Relaxed structures: AgCu4

Biaxial strain was applied to AgCu4 in the (100) plane. Positive strain is tensile. Indices refer to the conventional cell of the ordered crystal (C2/m). On the cubic axes of the simpler crystal in which Cu and Ag aren't told apart, (100) is of the type {211}. The atoms and the rest of the lattice relaxed, so that the only stress is the imposed one.

AgCu4 (C2/m), relaxed in r2SCAN (VASP):
{"group": "C2/m", "cell": {"a": 8.761, "b": 2.68, "c": 6.429, "beta": 122.75}, "sites": [["Ag", "2c", 0, 0, 0.5], ["Cu", "4i", 0.107, 0.5, 0.9189], ["Cu", "4i", 0.1884, 0, 0.2914]]}

AgCu4 (C2/m), relaxed in PBEsol (VASP):
{"group": "C2/m", "cell": {"a": 8.672, "b": 2.643, "c": 6.39, "beta": 121.54}, "sites": [["Ag", "2c", 0, 0, 0.5], ["Cu", "4i", 0.1059, 0.5, 0.9162], ["Cu", "4i", 0.19, 0, 0.2913]]}

AgCu4 (C2/m), -1% biaxial strain in the (100) plane, relaxed in r2SCAN (VASP):
{"group": "C2/m", "cell": {"a": 8.712, "b": 2.653, "c": 6.362, "beta": 120.92}, "sites": [["Ag", "2c", 0, 0, 0.5], ["Cu", "4i", 0.1064, 0.5, 0.9172], ["Cu", "4i", 0.1902, 0, 0.2911]]}

AgCu4 (C2/m), -1% biaxial strain in the (100) plane, relaxed in PBEsol (VASP):
{"group": "C2/m", "cell": {"a": 8.656, "b": 2.616, "c": 6.325, "beta": 120.24}, "sites": [["Ag", "2c", 0, 0, 0.5], ["Cu", "4i", 0.1057, 0.5, 0.9154], ["Cu", "4i", 0.1914, 0, 0.2915]]}

AgCu4 (C2/m), +1% biaxial strain in the (100) plane, relaxed in r2SCAN (VASP):
{"group": "C2/m", "cell": {"a": 8.872, "b": 2.707, "c": 6.499, "beta": 125.21}, "sites": [["Ag", "2c", 0, 0, 0.5], ["Cu", "4i", 0.1083, 0.5, 0.9229], ["Cu", "4i", 0.186, 0, 0.293]]}

AgCu4 (C2/m), +1% biaxial strain in the (100) plane, relaxed in PBEsol (VASP):
{"group": "C2/m", "cell": {"a": 8.749, "b": 2.669, "c": 6.455, "beta": 123.6}, "sites": [["Ag", "2c", 0, 0, 0.5], ["Cu", "4i", 0.1068, 0.5, 0.9188], ["Cu", "4i", 0.1881, 0, 0.2923]]}

AgCu4 (C2/m), +2% biaxial strain in the (100) plane, relaxed in r2SCAN (VASP):
{"group": "C2/m", "cell": {"a": 9.056, "b": 2.734, "c": 6.577, "beta": 128.32}, "sites": [["Ag", "2c", 0, 0, 0.5], ["Cu", "4i", 0.1106, 0.5, 0.9283], ["Cu", "4i", 0.1833, 0, 0.295]]}

AgCu4 (C2/m), +2% biaxial strain in the (100) plane, relaxed in PBEsol (VASP):
{"group": "C2/m", "cell": {"a": 8.914, "b": 2.695, "c": 6.525, "beta": 126.65}, "sites": [["Ag", "2c", 0, 0, 0.5], ["Cu", "4i", 0.1087, 0.5, 0.9237], ["Cu", "4i", 0.1855, 0, 0.2945]]}

AgCu4 (C2/m), +2% biaxial strain in the (100) plane, other dimensions held, relaxed in r2SCAN (VASP):
{"group": "C2/m", "cell": {"a": 8.811, "b": 2.734, "c": 6.557, "beta": 123.24}, "sites": [["Ag", "2c", 0, 0, 0.5], ["Cu", "4i", 0.1071, 0.5, 0.9196], ["Cu", "4i", 0.187, 0, 0.2894]]}

AgCu4 (C2/m), +2% biaxial strain in the (100) plane, other dimensions held, relaxed in PBEsol (VASP):
{"group": "C2/m", "cell": {"a": 8.719, "b": 2.695, "c": 6.518, "beta": 122.04}, "sites": [["Ag", "2c", 0, 0, 0.5], ["Cu", "4i", 0.1059, 0.5, 0.9163], ["Cu", "4i", 0.1888, 0, 0.2893]]}
